Computed properties of HgPbS (P3m1)

HgPbS was built from HgGeS (P3m1) by replacing Ge by Pb.

How was it computed?
We optimised the atoms and lattice with plane-wave r2SCAN+rVV10 in VASP, keeping the symmetry. We then ran the hybrid HSE06 (VASP) on the result. For comparison we relaxed it with rev-vdW-DF2 (VASP).

Computing times, on virtual CPUs of a shared AMD EPYC server
Method | k-points | One run
r2SCAN+rVV10 (VASP) | 13×13×6 | 4.1 min on 1 CPU
rev-vdW-DF2 (VASP) | 13×13×6 | 1.8 min on 1 CPU
r2SCAN (VASP) | 13×13×6 | 3.3 min on 1 CPU
v2-sregTM (VASP) | 13×13×6 | 2.6 min on 1 CPU
HSE06 (VASP) | 8×8×3 | 6.1 min on 16 CPUs
HSE06+BSE (VASP) | 13×13×5 | 86 min on 16 CPUs
One run is the wall time to compute the 3-atom cell from scratch, at fixed geometry with those k-points, plus any analysis of its bands, orbitals and charges, which differs between methods. The time of a method with +BSE in its name includes its semilocal bands and screening, but not the run whose gap it borrows.

The cell's proportions changed by 58% as it relaxed. Spin-orbit coupling is left out of the properties listed below, though the crystal holds Hg and Pb. The formation energy's elemental references include the S8 molecule. Optical values are for the mean permittivity over polarisations, from direct transitions, broadened by 0.1 eV or more, and lack excitons, local fields and phonons. They have a k-mesh of their own (26×26×12), which can leave them a few per cent off. The onset of absorption is not the band gap. In tests on known crystals, it was typically 23% too low in PBEsol and 8% too low in r2SCAN.

Where are the atoms?
data_HgPbS
_symmetry_space_group_name_H-M 'P3m1'
_symmetry_Int_Tables_number 156
_cell_length_a 4.179
_cell_length_b 4.179
_cell_length_c 5.544
_cell_angle_alpha 90
_cell_angle_beta 90
_cell_angle_gamma 120
loop_
_atom_site_label
_atom_site_fract_x
_atom_site_fract_y
_atom_site_fract_z
S1 0.6667 0.3333 0.6117
Pb1 0.3333 0.6667 0.3588
Hg1 0 0 0.9636

What does the calculation predict?
Property | Method and value
Band gap (eV) | r2SCAN+rVV10 gives 0.41, HSE06 gives 0.58, rev-vdW-DF2 gives 0.42
Formation energy (eV/atom) | r2SCAN+rVV10 gives −0.343, rev-vdW-DF2 gives −0.315
Volume per atom (Å³) | r2SCAN+rVV10 gives 27.95, rev-vdW-DF2 gives 28.54
Onset of strong absorption (10 per μm), in eV | r2SCAN+rVV10 gives 1.47, rev-vdW-DF2 gives 1.29

In r2SCAN+rVV10 the gap is indirect; the conduction edge is mainly Hg p and Pb p. LDA in the program GPAW has no result, as it relaxes the parent to another structure. Local-orbital vdW-DF-C09 in the program SIESTA has no result, as it relaxes the parent to another structure.